Relaxed structures: MnGaSn

Films of MnGaSn with (100) faces were cut to different thicknesses. Each has the bulk's composition, and bare surfaces. Indices refer to the conventional cell of the ordered crystal (P4/nmm). On the tetragonal axes of the simpler crystal in which Ga and Sn aren't told apart, (100) is of the type {110}. The in-plane lattice was held at the bulk's, and all atoms relaxed.

The (100) surface of MnGaSn (P4/nmm), 4.0 Å film, spin-polarized, relaxed in LDA (GPAW):
6
Lattice="4.0358 0 0 0 5.9631 0 0 0 15.0189" pbc="T T F"
Sn 0 1.547 6.017
Mn 2.018 5.873 6.723
Ga 0 4.146 6.787
Ga 2.018 1.817 8.232
Mn 0 0.09 8.296
Sn 2.018 4.416 9.002

The (100) surface of MnGaSn (P4/nmm), 6.1 Å film, spin-polarized, relaxed in LDA (GPAW):
9
Lattice="4.0358 0 0 0 5.9631 0 0 0 17.0377" pbc="T T F"
Sn 0 1.655 6.233
Ga 0 4.499 6.366
Mn 2.018 0.017 6.717
Mn 0 0.038 8.519
Ga 2.018 1.628 8.519
Sn 2.018 4.155 8.519
Mn 2.018 0.017 10.32
Ga 0 4.499 10.672
Sn 0 1.655 10.805

The (100) surface of MnGaSn (P4/nmm), 8.1 Å film, spin-polarized, relaxed in LDA (GPAW):
12
Lattice="4.0358 0 0 0 5.9631 0 0 0 19.0566" pbc="T T F"
Sn 0 1.629 6.247
Ga 0 4.495 6.356
Mn 2.018 5.957 6.667
Ga 2.018 1.584 8.482
Sn 2.018 4.156 8.481
Mn 0 0.009 8.613
Mn 2.018 5.955 10.443
Sn 0 1.807 10.576
Ga 0 4.379 10.574
Mn 0 0.006 12.39
Ga 2.018 1.468 12.7
Sn 2.018 4.334 12.81

The (100) surface of MnGaSn (P4/nmm), 10.1 Å film, spin-polarized, relaxed in LDA (GPAW):
15
Lattice="4.0358 0 0 0 5.9631 0 0 0 21.0754" pbc="T T F"
Sn 0 1.641 6.251
Ga 0 4.506 6.353
Mn 2.018 0.009 6.675
Ga 2.018 1.583 8.498
Sn 2.018 4.174 8.489
Mn 0 0.018 8.61
Mn 2.018 0.007 10.538
Sn 0 1.804 10.538
Ga 0 4.417 10.538
Mn 0 0.018 12.466
Ga 2.018 1.583 12.577
Sn 2.018 4.174 12.586
Mn 2.018 0.009 14.4
Ga 0 4.506 14.722
Sn 0 1.641 14.825
